Magnetic moments of LiCuV3O7 (P21/m)

The starting structure is that of Li2Ti3O7 (P21/m), with Ti replaced by V, and the Li on one of its sites replaced by Cu.

Method
VASP relaxed the atoms and the lattice in PBE+U, with PBE PAW potentials (Li_sv, O, V_pv, Cu), a 520 eV cutoff, Gaussian smearing of 0.05 eV, U = 3.25 eV on V d and 3×6×3 k-points along the computed cell's own vectors. r2SCAN was run once at that geometry, with no U, from the same starting spins. The spins are collinear and spin–orbit coupling is left out, so no moment has an orbital part. An atom's moment is the part within a sphere round it, so the atoms' moments needn't add up to the cell's. In a test, such moments on V to Ni lay typically 0.2 to 0.4 μB from measured ordered moments. In a test, a search of spin orders like the one below ended with antiparallel spins for three in four known antiferromagnets, and with parallel ones for seven in eight ferromagnets.

Computing times, on virtual CPUs of a shared server
Method | k-points | Work | Runs | Total CPU time
PBE+U (VASP) | 3×6×3 | 1 cell of 24 atoms, relaxed | 8 | 6.4 h
r2SCAN (VASP) | 3×6×3 | 1 cell of 24 atoms, fixed geometry | 1 | 6 h
A total includes any relaxation, mostly from another method's geometry, and further runs for band edges, spin states, other properties or references, whose cells and meshes can differ.

In a metal, r2SCAN tends to overstate moments. The PBE+U formation energy is against the pure elements, each relaxed by the same method but with no U on V. It includes the fitted corrections of Wang et al. (2021) that the Materials Project uses: −0.687 eV for each O and −1.700 eV for each V. In a test on known compounds, such values lay typically 0.05 eV per atom from measured enthalpies, and over 0.18 in one case of ten. It doesn't show whether the crystal is stable against other compounds.

Structure
The crystal is monoclinic (P21/m). Its 24-atom cell in fractional coordinates:
a, b, c = 7.576, 3.806, 9.38 Å; α, β, γ = 90°, 97.71°, 90°
Li 0.6131 0.75 0.8363
Li 0.3869 0.25 0.1637
O 0.2618 0.75 0.163
O 0.7382 0.25 0.837
O 0.1731 0.75 0.4471
O 0.8269 0.25 0.5529
O 0.4965 0.75 0.627
O 0.5035 0.25 0.373
O 0.3532 0.75 0.8791
O 0.6468 0.25 0.1209
O 0.0102 0.75 0.7576
O 0.9898 0.25 0.2424
O 0.8048 0.75 0.3332
O 0.1952 0.25 0.6668
O 0.9122 0.75 0.0501
O 0.0878 0.25 0.9499
V 0.159 0.75 0.9629
V 0.841 0.25 0.0371
V 0.2513 0.75 0.6665
V 0.7487 0.25 0.3335
V 0.0534 0.75 0.2769
V 0.9466 0.25 0.7231
Cu 0.4427 0.75 0.395
Cu 0.5573 0.25 0.605

Spin moments in μB, in the same order of atoms:
PBE+U: 0.00 0.00 0.02 0.02 −0.11 −0.11 −0.14 −0.14 −0.08 −0.08 −0.01 −0.01 −0.11 −0.11 −0.02 −0.02 1.05 1.05 1.51 1.51 1.13 1.13 −0.37 −0.37
r2SCAN: 0.00 0.00 0.01 0.01 −0.13 −0.13 −0.12 −0.12 −0.08 −0.08 −0.01 −0.01 −0.08 −0.08 −0.02 −0.02 1.02 1.02 1.48 1.48 1.09 1.09 −0.35 −0.35

Results
Net spin moment of the 24-atom cell: PBE+U gives 6.00 μB, r2SCAN gives 6.00 μB
Formation energy: PBE+U gives −2.175 eV/atom
Volume: PBE+U gives 11.17 Å³ per atom

In PBE+U the state given has antiparallel spins that don't cancel, and no gap or one of under 0.1 eV. Its spins started with sizes of 3 μB on V and 1 μB on Cu. The crystal was first relaxed from a start with parallel spins, and two other patterns of signs were then tried at that geometry. The first state is the one given. The nearest other had antiparallel spins that cancel, and lay 15 meV per atom of Cu or V above it. An order that wasn't tried may lie lower. The relaxation kept the symmetry of the atoms and their starting spins. Any distortions of under 0.02 Å were then averaged out.